Orthorhombic VTiGe2 from first principles

This crystal was modelled from HfTiGe2 (Pmm2; itself made from TiSi by substitution) by replacing Hf by V.

Method
GPAW relaxed the cell in PBE, with GPAW's PBE PAW data sets, plane waves to 550 eV, Gaussian smearing of 0.1 eV. That geometry also served for r2SCAN (VASP). A copy was also relaxed with the machine-learned potential PET-OMat-S.

Computing times, on virtual CPUs of a shared server
Method | k-points | One run
PBE (GPAW) | 9×5×7 | 1.8 min on 4 CPUs
r2SCAN (VASP) | 9×5×7 | not given
PET-OMat-S | n/a | under 1 s on 1 CPU
One run is the wall time to compute the 8-atom cell from scratch, at fixed geometry with those k-points, plus any analysis of its bands, orbitals and charges, which differs between methods.

The density of states is a broadened average over interpolated bands, and can be 20% or more from the value at the Fermi level itself.

Structure
data_VTiGe2
_symmetry_space_group_name_H-M 'Immm'
_symmetry_Int_Tables_number 71
_cell_length_a 3.55
_cell_length_b 4.605
_cell_length_c 7.517
_cell_angle_alpha 90
_cell_angle_beta 90
_cell_angle_gamma 90
loop_
_atom_site_label
_atom_site_fract_x
_atom_site_fract_y
_atom_site_fract_z
Ti1 0 0 0.5
Ge1 0.5 0 0.247
V1 0 0 0

Stability
At 0 K, PET-OMat-S finds it unstable, with imaginary vibration at the zone centre (down to 30i cm⁻¹).

Properties
Formation energy (eV/atom): PBE gives −0.291, PET-OMat-S gives −0.289
Volume per atom (Å³): PBE gives 15.36, PET-OMat-S gives 15.37
Bulk modulus (GPa): PET-OMat-S gives 128
Density of states within 0.4 eV of E_F (states/eV per atom): PBE gives 0.67, r2SCAN gives 0.59

It has no band gap in PBE, and the states at the Fermi level are mainly V d and Ti d.